Monoclinic MgAg from first principles

MgAg was derived from Mg (P63/mmc) by replacing 50% of the Mg by Ag in an ordered pattern.

How was it computed?
We optimised the atoms and lattice with plane-wave PBE in VASP, keeping the symmetry.

Computing times, on virtual CPUs of a shared server
Method | k-points | Work | Runs | Total CPU time
PBE (VASP) | 18×18×18 | 5 cells of 4 atoms, relaxed, some with plasma energy | 60 | 15 h
This crystal was computed as one of a series. A total includes any relaxation, mostly from another method's geometry, and further runs for band edges, spin states, other properties or references, whose cells and meshes can differ.

The cell's proportions changed by 23% as it relaxed. The density of states is a broadened average over interpolated bands, and can be 20% or more from the value at the Fermi level itself.

Where are the atoms?
The crystal is monoclinic (C2/m). Its primitive cell in POSCAR format:
MgAg
1.0
-3.2377 0 0
0 4.7705 -0.3905
1.6188 -2.0213 -4.7025
Ag Mg
2 2
Direct
0.8695 0.1599 0.739
0.1305 0.8401 0.261
0.3864 0.6712 0.7729
0.6136 0.3288 0.2271

What does the calculation predict?
Property | PBE
Formation energy (eV/atom) | −0.206
Volume per atom (Å³) | 18.80
Density of states within 0.4 eV of E_F (states/eV per atom) | 0.31

It has no band gap in PBE, and the states at the Fermi level are mainly Ag p and Ag d. The force field EAM has no result, as it relaxes the crystal to another structure.

What has been measured?
A sample of this composition has been made, with a cell that fits Pm-3m (quoted by Chang et al., 1967).